Monoclinic CuMnOS from first principles

This crystal was built from CuCrOS (R3m; itself made from MnO by substitution) by replacing Cr by Mn.

We optimised the atoms and lattice with plane-wave PBEsol in VASP, keeping the symmetry.

Computing times, on virtual CPUs of a shared server
Method | k-points | One run
PBEsol (VASP) | 7×12×7 | 2.8 min on 8 CPUs
One run is the wall time to compute the 8-atom cell from scratch, at fixed geometry with those k-points, plus any analysis of its bands, orbitals and charges, which differs between methods.

To within 0.02 Å, the relaxed crystal has the higher symmetry Cm. In a test of crystals so near a higher symmetry, about one in twenty had stopped over 1 meV per atom short of its minimum. The density of states is a broadened average over interpolated bands, and can be 20% or more from the value at the Fermi level itself. The formation energy's elemental references include antiferromagnetic fcc Mn and the S8 molecule. Bulk CuMnOS was computed with one antiparallel order, which can lower its symmetry. At its relaxed geometry under PBEsol, the parallel order ends about 45 meV per magnetic atom higher, and no other order was tried.

The crystal is monoclinic (Pm). Its primitive cell in JSON:
{"lattice_angstrom": [[0.0, 5.4752, -0.1028], [3.2909, 0.0, 0.0], [0.0, -0.0882, -5.7078]], "species": ["O", "O", "S", "S", "Mn", "Mn", "Cu", "Cu"], "fractional": [[0.8767, 0.0, 0.3174], [0.3766, 0.5, 0.3174], [0.7128, 0.5, 0.7412], [0.2128, 0.0, 0.7412], [0.0442, 0.5, 0.4587], [0.5442, 0.0, 0.4587], [0.8662, 0.0, 0.9828], [0.3665, 0.5, 0.9828]]}

The machine-learned potential PET-OMat-S relaxes the crystal into a higher symmetry, or very nearly so.

Formation energy (eV/atom): PBEsol gives −0.755
Volume per atom (Å³): PBEsol gives 12.86
Density of states within 0.4 eV of E_F (states/eV per atom): PBEsol gives 0.33

It has no band gap in PBEsol.